Mo4Fe (I4/m)

Mo4Fe was modelled from Mo4Cr (I4/m) by replacing Cr by Fe.

How was it computed?
VASP relaxed the cell in r2SCAN, with PBE PAW potentials (Fe, Mo_sv), a 500 eV cutoff, Gaussian smearing of 0.1 eV. That geometry also served for AM05+SOC (VASP). A copy was also relaxed with PBEsol (Quantum ESPRESSO) and the machine-learned potential PET-OMat-S.

Computing times, on virtual CPUs of a shared Intel Xeon server
Method | k-points | One run
r2SCAN (VASP) | 12×12×12 | not given
r2SCAN (GPAW) | 12×12×12 | 13 min on 8 CPUs
PBEsol (Quantum ESPRESSO) | 12×12×12 | not given
AM05+SOC (VASP) | 12×12×12 | not given
TM (VASP) | 12×12×12 | not given
PET-OMat-S | n/a | under 1 s on 1 CPU
One run is the wall time to compute the 5-atom cell from scratch, at fixed geometry with those k-points, plus any analysis of its bands, orbitals and charges, which differs between methods.

r2SCAN tends to overstate a metal's moments. The density of states is a broadened average over interpolated bands, and can be 20% or more from the value at the Fermi level itself. The spins were started parallel, and another order may lie lower.

What does the calculation predict?
Property | r2SCAN | PBEsol | AM05+SOC | PET-OMat-S
Formation energy (eV/atom) | 0.131 | 0.120 | n/a | 0.119
Spin moment per atom (μB) | 0.54 | 0.47 | 0.48 | n/a
Volume per atom (Å³) | 15.04 | 14.60 | n/a | 15.02
Bulk modulus (GPa) | n/a | n/a | n/a | 214
Density of states at E_F (states/eV per atom) | 0.66 | 0.78 | 0.81 | n/a

It has no band gap in r2SCAN, and the states at the Fermi level are mainly Mo d and Fe d.

What is known of its stability?
At 0 K, PET-OMat-S finds no imaginary vibration in a supercell of 40 atoms. In r2SCAN it is unstable against its elements.

Where are the atoms?
Tetragonal, I4/m (No. 87), with a = 6.922 Å, c = 3.140 Å
Fe 2a (0, 0, 0)
Mo 8h (0.201, 0.397, 0)